Relaxed structures: TiSiC2

In TiSiC2, one C atom in 16 (next to 1 Si and 3 Ti) was replaced by N, P or As. All runs used one cell of 32 atoms, in which the atoms and the lattice relaxed.

N substituting for C (next to 1 Si and 3 Ti) in TiSiC2 (P63mc), 1 in 16, relaxed in PBE (VASP):
{"group": "P3m1", "cell": {"a": 6.458, "c": 10.414}, "sites": [["C", "1b", "1/3", "2/3", 0.258], ["C", "1c", "2/3", "1/3", 0.4864], ["C", "1c", "2/3", "1/3", 0.9883], ["C", "3d", 0.0004, 0.5002, 0.7549], ["C", "3d", 0.166, 0.3321, 0.986], ["C", "3d", 0.1661, 0.3322, 0.4912], ["C", "3d", 0.3319, 0.166, 0.2566], ["N", "1a", 0, 0, 0.7622], ["Si", "1a", 0, 0, 0.9389], ["Si", "1b", "1/3", "2/3", 0.4401], ["Si", "3d", 0.3326, 0.1663, 0.4382], ["Si", "3d", 0.5005, 0.001, 0.9366], ["Ti", "1c", "2/3", "1/3", 0.1937], ["Ti", "1c", "2/3", "1/3", 0.6888], ["Ti", "3d", 0.1651, 0.3303, 0.6951], ["Ti", "3d", 0.1668, 0.3336, 0.1919]]}

P substituting for C (next to 1 Si and 3 Ti) in TiSiC2 (P63mc), 1 in 16, spin-polarized, relaxed in PBE (VASP):
{"group": "P3m1", "cell": {"a": 6.504, "c": 10.683}, "sites": [["C", "1b", "1/3", "2/3", 0.256], ["C", "1c", "2/3", "1/3", 0.4934], ["C", "1c", "2/3", "1/3", 0.9856], ["C", "3d", 0.0044, 0.5022, 0.7608], ["C", "3d", 0.1667, 0.3334, 0.478], ["C", "3d", 0.1692, 0.3385, 0.9998], ["C", "3d", 0.3402, 0.1701, 0.2564], ["P", "1a", 0, 0, 0.7628], ["Si", "1a", 0, 0, 0.9704], ["Si", "1b", "1/3", "2/3", 0.4319], ["Si", "3d", 0.0028, 0.5014, 0.94], ["Si", "3d", 0.3366, 0.1683, 0.4331], ["Ti", "1c", "2/3", "1/3", 0.1862], ["Ti", "1c", "2/3", "1/3", 0.6979], ["Ti", "3d", 0.1675, 0.3349, 0.1988], ["Ti", "3d", 0.1853, 0.3706, 0.6743]]}

As substituting for C (next to 1 Si and 3 Ti) in TiSiC2 (P63mc), 1 in 16, spin-polarized, relaxed in PBE (VASP):
{"group": "P3m1", "cell": {"a": 6.516, "c": 10.718}, "sites": [["As", "1a", 0, 0, 0.7645], ["C", "1b", "1/3", "2/3", 0.2564], ["C", "1c", "2/3", "1/3", 0.4935], ["C", "1c", "2/3", "1/3", 0.9851], ["C", "3d", 0.0054, 0.5027, 0.761], ["C", "3d", 0.1664, 0.3328, 0.4761], ["C", "3d", 0.17, 0.3401, 0.0018], ["C", "3d", 0.3412, 0.1706, 0.256], ["Si", "1a", 0, 0, 0.9788], ["Si", "1b", "1/3", "2/3", 0.4311], ["Si", "3d", 0.0031, 0.5016, 0.9402], ["Si", "3d", 0.337, 0.1685, 0.4321], ["Ti", "1c", "2/3", "1/3", 0.1854], ["Ti", "1c", "2/3", "1/3", 0.6985], ["Ti", "3d", 0.1676, 0.3352, 0.2001], ["Ti", "3d", 0.1883, 0.3767, 0.6709]]}
